Relaxed structures: In5Ga3N8

In In5Ga3N8, one Ga atom in 6 (site 2 of 2) was replaced by Ge or Sn. All runs used one cell of 32 atoms, in which the atoms and the lattice relaxed.

In5Ga3N8 (P-4), relaxed in PBE (Quantum ESPRESSO):
{"group": "P-4", "cell": {"a": 4.862, "c": 9.633}, "sites": [["Ga", "1c", 0.5, 0.5, 0], ["Ga", "2g", 0, 0.5, 0.2427], ["In", "1a", 0, 0, 0], ["In", "1b", 0, 0, 0.5], ["In", "1d", 0.5, 0.5, 0.5], ["In", "2g", 0, 0.5, 0.7575], ["N", "4h", 0.231, 0.7341, 0.3638], ["N", "4h", 0.2485, 0.2832, 0.1212]]}

Ge substituting for Ga (site 2 of 2) in In5Ga3N8 (P-4), 1 in 6, relaxed in PBE (Quantum ESPRESSO):
{"group": "I-4", "cell": {"a": 6.889, "c": 19.274}, "sites": [["Ga", "2d", 0, 0.5, 0.75], ["Ga", "8g", 0.2477, 0.2479, 0.1285], ["Ge", "2c", 0, 0.5, 0.25], ["In", "2a", 0, 0, 0], ["In", "2b", 0, 0, 0.5], ["In", "4e", 0, 0, 0.249], ["In", "4f", 0, 0.5, 0.501], ["In", "8g", 0.2483, 0.2497, 0.872], ["N", "8g", 0.0167, 0.7262, 0.3082], ["N", "8g", 0.0172, 0.2494, 0.068], ["N", "8g", 0.0175, 0.7344, 0.8101], ["N", "8g", 0.0188, 0.246, 0.5696]]}

Sn substituting for Ga (site 2 of 2) in In5Ga3N8 (P-4), 1 in 6, relaxed in PBE (Quantum ESPRESSO):
{"group": "I-4", "cell": {"a": 6.933, "c": 19.421}, "sites": [["Ga", "2d", 0, 0.5, 0.75], ["Ga", "8g", 0.2454, 0.7478, 0.8734], ["In", "2a", 0, 0, 0], ["In", "2b", 0, 0, 0.5], ["In", "4e", 0, 0, 0.2485], ["In", "4f", 0, 0.5, 0.0022], ["In", "8g", 0.2439, 0.254, 0.8738], ["N", "8g", 0.0163, 0.7448, 0.3141], ["N", "8g", 0.0171, 0.2469, 0.0688], ["N", "8g", 0.0183, 0.7333, 0.8105], ["N", "8g", 0.0186, 0.2506, 0.5664], ["Sn", "2c", 0, 0.5, 0.25]]}
